Tetragonal Pd7GeSi6 from first principles

This crystal was modelled from Co7GeSi6 (P4/mmm; itself made from CoSi by substitution) by replacing Co by Pd.

Method
Structure relaxed by PBEsol in the program VASP. Relaxed separately: the machine-learned potential MACE-MPA-0.

Computing times, on virtual CPUs of a shared Intel Xeon server
Method | k-points | One run
PBEsol (VASP) | 11×11×2 | 1.8 min on 6 CPUs
r2SCAN (VASP) | 11×11×2 | 4 min on 8 CPUs
MACE-MPA-0 | n/a | under 1 s on 1 CPU
One run is the wall time to compute the 14-atom cell from scratch, at fixed geometry with those k-points, plus any analysis of its bands, orbitals and charges, which differs between methods.

The density of states is a broadened average over interpolated bands, and can be 20% or more from the value at the Fermi level itself.

Properties
Method | Formation energy (eV/atom) | Volume per atom (Å³) | Density of states within 0.4 eV of E_F (states/eV per atom)
PBEsol | −0.366 | 14.15 | 0.37
MACE-MPA-0 | −0.279 | 14.59 | n/a

It has no band gap in PBEsol.

Stability
At 0 K, MACE-MPA-0 finds a vibration that is very soft or unstable.

Structure
The crystal is tetragonal, P4/mmm (No. 123), with a = 3.001 Å, c = 22.007 Å. Its sites are Si 2h (1/2, 1/2, 0.1498), 2h (1/2, 1/2, 0.2904), 2h (1/2, 1/2, 0.4301); Pd 2g (0, 0, 0.2230), 2g (0, 0, 0.0897), 2g (0, 0, 0.3610), 1b (0, 0, 1/2); Ge 1c (1/2, 1/2, 0).